Crystal record: Mg2Sn2GeO8 (C2)

This crystal was derived from Mg2Ge3O8 (C2/m) by replacing 66.7% of the Ge by Sn in an ordered pattern.

The geometry is from HSE06 (VASP, 520 eV cutoff) under symmetry constraints. Single-point runs followed with G0W0@r2SCAN (VASP).

Computing times, on virtual CPUs of a shared Intel Xeon server
Method | k-points | One run
HSE06 (VASP) | 3×3×3 | not given
r2SCAN (VASP) | 5×5×5 | not given
MS2 (GPAW) | 5×5×5 | 7.6 min on 6 CPUs
HSE12s (VASP) | 3×3×3 | not given
G0W0@r2SCAN (VASP) | 3×3×3 | not given
evGW0@r2SCAN (VASP) | 2×2×3 | not given
G0W0+BSE (VASP) | 5×5×5 | not given
One run is the wall time to compute the 13-atom cell from scratch, at fixed geometry with those k-points, plus any analysis of its bands, orbitals and charges, which differs between methods. Semilocal runs correct the energies, forces and stresses of HSE06 (VASP) and HSE12s (VASP) for a coarse k-mesh, and a single run's time leaves them out. The time of a method with +BSE in its name includes its semilocal bands and screening, but not the run whose gap it borrows.

The G0W0@r2SCAN k-mesh misses a band edge, which was reached by a step of 0.10 eV along the r2SCAN bands. The HSE06 k-mesh is coarse, which can put its gap about 0.05 eV off.

The crystal is monoclinic (C2). Its primitive cell in POSCAR format:
Mg2Sn2GeO8
1.0
5.0348 -2.9653 -0.016
5.0348 2.9653 -0.016
-1.1095 0 5.0984
O Mg Sn Ge
8 2 2 1
Direct
0.1153 0.0877 0.3818
0.9123 0.8847 0.6182
0.3763 0.4202 0.6202
0.5798 0.6237 0.3798
0.8963 0.3503 0.8755
0.1144 0.6452 0.1528
0.6497 0.1037 0.1245
0.3548 0.8856 0.8472
0.2898 0.2951 0.9034
0.7049 0.7102 0.0966
0.014 0.986 0
0.7364 0.2636 0.5
0.2562 0.7438 0.5

Band gap (eV): HSE06 gives 4.41, G0W0@r2SCAN gives 5.01
Formation energy (eV/atom): HSE06 gives −2.019
Volume per atom (Å³): HSE06 gives 11.70
Harmonic-mean electron mass (m_e): HSE06 gives 0.324

In HSE06 the gap is indirect; the conduction edge is mainly O s and Sn s. The self-consistent evGW0@r2SCAN in the program VASP gives a band gap of 5.18 eV. Local-orbital WC in the program SIESTA disagrees on the band gap, giving 2.13 eV. PBEsol in the program Quantum ESPRESSO disagrees on the band gap, giving 2.51 eV. Excitons were added by the Bethe-Salpeter equation (G0W0+BSE, in VASP), on r2SCAN bands moved rigidly to the gap of G0W0@r2SCAN. The equation's k-mesh and limited bands can put its refractive index 5% off, or 10% near the absorption edge. Too narrow a borrowed gap puts the excitons too low by as much, and an index too high. In G0W0+BSE, the mean refractive index at 589 nm is 1.86.

At 0 K, the machine-learned potential MACE-MPA-0+D3(BJ) finds no imaginary vibration in a supercell of 26 atoms. Its HSE06 energy of mixing from Mg2Ge3O8 and Mg2Sn3O8 in the C2/m structure is +19 meV/atom.